Relaxed structures: Ag2PbSnSe4

In Ag2PbSnSe4, a fraction x of the Sn atoms was replaced by Hf. Every composition used one cell of 16 atoms with 2 of these sites, and the atoms and the lattice relaxed.

Ag2PbSnSe4 (C2), relaxed in PBE (VASP):
{"group": "C2", "cell": {"a": 8.837, "b": 12.866, "c": 6.25, "beta": 134.98}, "sites": [["Ag", "2a", 0, 0.0001, 0], ["Ag", "2b", 0, 0.75, 0.5], ["Pb", "2a", 0, 0.5, 0], ["Se", "4c", 0.221, 0.1363, 0.4577], ["Se", "4c", 0.2367, 0.8637, 0.0158], ["Sn", "2b", 0, 0.25, 0.5]]}

Ag2PbHfSe4 (C2), relaxed in PBE (VASP):
{"group": "C2", "cell": {"a": 8.793, "b": 12.755, "c": 6.218, "beta": 134.99}, "sites": [["Ag", "2a", 0, 0, 0], ["Ag", "2b", 0, 0.75, 0.5], ["Hf", "2b", 0, 0.25, 0.5], ["Pb", "2a", 0, 0.5, 0], ["Se", "4c", 0.2182, 0.1379, 0.4613], ["Se", "4c", 0.2431, 0.8621, 0.0248]]}
